Relaxed structures: Ga5Al3N8

The amount of Mn in Ga5Al3N8 was varied, by putting it in place of one Al atom (site 1 of 3) in cells of 48 and 32 atoms. In each cell the atoms and the lattice relaxed.

Ga5Al3N8 (P3m1), relaxed in PBEsol (VASP):
{"group": "P3m1", "cell": {"a": 3.155, "c": 20.463}, "sites": [["Al", "1b", "1/3", "2/3", 0.5], ["Al", "1b", "1/3", "2/3", 0.9972], ["Al", "1c", "2/3", "1/3", 0.8759], ["Ga", "1b", "1/3", "2/3", 0.2489], ["Ga", "1b", "1/3", "2/3", 0.7519], ["Ga", "1c", "2/3", "1/3", 0.1219], ["Ga", "1c", "2/3", "1/3", 0.3761], ["Ga", "1c", "2/3", "1/3", 0.6248], ["N", "1b", "1/3", "2/3", 0.0899], ["N", "1b", "1/3", "2/3", 0.3445], ["N", "1b", "1/3", "2/3", 0.5928], ["N", "1b", "1/3", "2/3", 0.8478], ["N", "1c", "2/3", "1/3", 0.2174], ["N", "1c", "2/3", "1/3", 0.472], ["N", "1c", "2/3", "1/3", 0.7203], ["N", "1c", "2/3", "1/3", 0.9686]]}

Mn substituting for Al (site 1 of 3) in Ga5Al3N8 (P3m1), 11.1% Mn, spin-polarized, relaxed in PBEsol (VASP):
{"group": "P31m", "cell": {"a": 5.48, "c": 20.433}, "sites": [["Al", "1a", 0, 0, 0.9971], ["Al", "2b", "1/3", "2/3", 0.5002], ["Al", "2b", "1/3", "2/3", 0.9972], ["Al", "3c", 0, 0.3334, 0.8758], ["Ga", "1a", 0, 0, 0.2493], ["Ga", "1a", 0, 0, 0.7519], ["Ga", "2b", "1/3", "2/3", 0.2488], ["Ga", "2b", "1/3", "2/3", 0.7517], ["Ga", "3c", 0, 0.3331, 0.1219], ["Ga", "3c", 0, 0.3348, 0.3764], ["Ga", "3c", 0, 0.3361, 0.6244], ["Mn", "1a", 0, 0, 0.4996], ["N", "1a", 0, 0, 0.0898], ["N", "1a", 0, 0, 0.3454], ["N", "1a", 0, 0, 0.593], ["N", "1a", 0, 0, 0.8478], ["N", "2b", "1/3", "2/3", 0.09], ["N", "2b", "1/3", "2/3", 0.3443], ["N", "2b", "1/3", "2/3", 0.5933], ["N", "2b", "1/3", "2/3", 0.8476], ["N", "3c", 0, 0.3328, 0.7202], ["N", "3c", 0, 0.3329, 0.2175], ["N", "3c", 0, 0.3334, 0.9686], ["N", "3c", 0, 0.3467, 0.472]]}

Mn substituting for Al (site 1 of 3) in Ga5Al3N8 (P3m1), 16.7% Mn, spin-polarized, relaxed in PBEsol (VASP):
32
Lattice="3.1564 0 0 -1.5782 2.7336 0 0 0 41.0941" pbc="T T T"
N 0 1.822 1.794
Ga 1.578 0.911 2.446
N 1.578 0.911 4.403
Ga 0 1.822 5.045
N 0 1.822 7.003
Ga 1.578 0.911 7.65
N 1.578 0.911 9.609
Mn 0 1.822 10.289
N 0 1.822 12.27
Ga 1.578 0.911 12.915
N 1.578 0.911 14.879
Ga 0 1.822 15.52
N 0 1.822 17.483
Al 1.578 0.911 18.055
N 1.578 0.911 19.954
Al 0 1.822 20.534
N 0 1.822 22.433
Ga 1.578 0.911 23.084
N 1.578 0.911 25.042
Ga 0 1.822 25.683
N 0 1.822 27.641
Ga 1.578 0.911 28.286
N 1.578 0.911 30.249
Al 0 1.822 30.82
N 0 1.822 32.72
Ga 1.578 0.911 33.372
N 1.578 0.911 35.329
Ga 0 1.822 35.974
N 0 1.822 37.936
Al 1.578 0.911 38.51
N 1.578 0.911 40.408
Al 0 1.822 40.989
